Relaxed structures: TiAs

In strained TiAs, one Ti atom in 18 was replaced by Cr, Fe or Co. All runs used one cell of 36 atoms, in which the atoms and the lattice normal to the strained plane relaxed.

TiAs (P63/mmc), under -0.8% of biaxial strain in the (0001) plane, relaxed in PBEsol:
{"group": "P6_3/mmc", "cell": {"a": 3.583, "c": 6.113}, "sites": [["As", "2d", "1/3", "2/3", 0.75], ["Ti", "2a", 0, 0, 0]]}

Cr substituting for Ti in TiAs (P63/mmc), under -0.8% of biaxial strain in the (0001) plane, 1 in 18, spin-polarized, relaxed in PBEsol:
{"group": "R-3m", "cell": {"a": 10.749, "c": 18.266}, "sites": [["As", "18h", 0.1094, 0.2188, 0.9184], ["As", "18h", 0.11, 0.555, 0.2495], ["As", "18h", 0.1109, 0.2218, 0.25], ["Cr", "3a", 0, 0, 0], ["Ti", "3b", 0, 0, 0.5], ["Ti", "6c", 0, 0, 0.1668], ["Ti", "6c", 0, 0, 0.3343], ["Ti", "18f", 0, 0.3346, 0], ["Ti", "18g", 0, 0.3365, 0.5]]}

Fe substituting for Ti in TiAs (P63/mmc), under -0.8% of biaxial strain in the (0001) plane, 1 in 18, spin-polarized, relaxed in PBEsol:
{"group": "R-3m", "cell": {"a": 10.749, "c": 18.212}, "sites": [["As", "18h", 0.1085, 0.2171, 0.9202], ["As", "18h", 0.1089, 0.5544, 0.249], ["As", "18h", 0.1104, 0.2207, 0.2497], ["Fe", "3a", 0, 0, 0], ["Ti", "3b", 0, 0, 0.5], ["Ti", "6c", 0, 0, 0.1661], ["Ti", "6c", 0, 0, 0.335], ["Ti", "18f", 0, 0.3369, 0], ["Ti", "18g", 0, 0.3391, 0.5]]}

Co substituting for Ti in TiAs (P63/mmc), under -0.8% of biaxial strain in the (0001) plane, 1 in 18, spin-polarized, relaxed in PBEsol:
{"group": "R-3m", "cell": {"a": 10.749, "c": 18.172}, "sites": [["As", "18h", 0.1082, 0.2163, 0.922], ["As", "18h", 0.1084, 0.5542, 0.2487], ["As", "18h", 0.1097, 0.2195, 0.2491], ["Co", "3a", 0, 0, 0], ["Ti", "3b", 0, 0, 0.5], ["Ti", "6c", 0, 0, 0.1647], ["Ti", "6c", 0, 0, 0.3356], ["Ti", "18f", 0, 0.3397, 0], ["Ti", "18g", 0, 0.3407, 0.5]]}
